Relaxed structures: BaAgAs

Biaxial strain was applied to BaAgAs in the (10-10) plane. Positive strain is tensile. The atoms and the rest of the lattice relaxed, so that the only stress is the imposed one.

BaAgAs (P63/mmc), -3% biaxial strain in the (10-10) plane, relaxed in r2SCAN (VASP):
{"group": "Cmcm", "cell": {"a": 4.487, "b": 8.151, "c": 8.732}, "sites": [["Ag", "4c", 0, 0.3344, 0.25], ["As", "4c", 0, 0.3346, 0.75], ["Ba", "4a", 0, 0, 0]]}

BaAgAs (P63/mmc), -3% biaxial strain in the (10-10) plane, relaxed in PBEsol (ABINIT):
{"group": "Cmcm", "cell": {"a": 4.435, "b": 8.064, "c": 8.654}, "sites": [["Ag", "4c", 0, 0.3349, 0.25], ["As", "4c", 0, 0.3345, 0.75], ["Ba", "4a", 0, 0, 0]]}

BaAgAs (P63/mmc), -1.5% biaxial strain in the (10-10) plane, relaxed in r2SCAN (VASP):
{"group": "Cmcm", "cell": {"a": 4.556, "b": 8.08, "c": 8.867}, "sites": [["Ag", "4c", 0, 0.3338, 0.25], ["As", "4c", 0, 0.3341, 0.75], ["Ba", "4a", 0, 0, 0]]}

BaAgAs (P63/mmc), -1.5% biaxial strain in the (10-10) plane, relaxed in PBEsol (ABINIT):
{"group": "Cmcm", "cell": {"a": 4.503, "b": 7.991, "c": 8.788}, "sites": [["Ag", "4c", 0, 0.3342, 0.25], ["As", "4c", 0, 0.334, 0.75], ["Ba", "4a", 0, 0, 0]]}

BaAgAs (P63/mmc), +1.5% biaxial strain in the (10-10) plane, relaxed in r2SCAN (VASP):
{"group": "Cmcm", "cell": {"a": 4.695, "b": 7.949, "c": 9.138}, "sites": [["Ag", "4c", 0, 0.333, 0.25], ["As", "4c", 0, 0.3324, 0.75], ["Ba", "4a", 0, 0, 0]]}

BaAgAs (P63/mmc), +1.5% biaxial strain in the (10-10) plane, relaxed in PBEsol (ABINIT):
{"group": "Cmcm", "cell": {"a": 4.641, "b": 7.852, "c": 9.055}, "sites": [["Ag", "4c", 0, 0.3325, 0.25], ["As", "4c", 0, 0.3326, 0.75], ["Ba", "4a", 0, 0, 0]]}

BaAgAs (P63/mmc), +3% biaxial strain in the (10-10) plane, relaxed in r2SCAN (VASP):
{"group": "Cmcm", "cell": {"a": 4.765, "b": 7.888, "c": 9.273}, "sites": [["Ag", "4c", 0, 0.3329, 0.25], ["As", "4c", 0, 0.3312, 0.75], ["Ba", "4a", 0, 0, 0]]}

BaAgAs (P63/mmc), +3% biaxial strain in the (10-10) plane, relaxed in PBEsol (ABINIT):
{"group": "Cmcm", "cell": {"a": 4.709, "b": 7.79, "c": 9.189}, "sites": [["Ag", "4c", 0, 0.3321, 0.25], ["As", "4c", 0, 0.3316, 0.75], ["Ba", "4a", 0, 0, 0]]}

BaAgAs (P63/mmc), +3% biaxial strain in the (10-10) plane, relaxed in LDA (GPAW):
{"group": "Cmcm", "cell": {"a": 4.654, "b": 7.69, "c": 9.083}, "sites": [["Ag", "4c", 0, 0.3315, 0.25], ["As", "4c", 0, 0.3319, 0.75], ["Ba", "4a", 0, 0, 0]]}

BaAgAs (P63/mmc), +3% biaxial strain in the (10-10) plane, other dimensions held, relaxed in r2SCAN (VASP):
{"group": "Cmcm", "cell": {"a": 4.765, "b": 8.012, "c": 9.273}, "sites": [["Ag", "4c", 0, 0.3335, 0.25], ["As", "4c", 0, 0.3318, 0.75], ["Ba", "4a", 0, 0, 0]]}

BaAgAs (P63/mmc), +3% biaxial strain in the (10-10) plane, other dimensions held, relaxed in PBEsol (ABINIT):
{"group": "Cmcm", "cell": {"a": 4.709, "b": 7.919, "c": 9.189}, "sites": [["Ag", "4c", 0, 0.3329, 0.25], ["As", "4c", 0, 0.332, 0.75], ["Ba", "4a", 0, 0, 0]]}
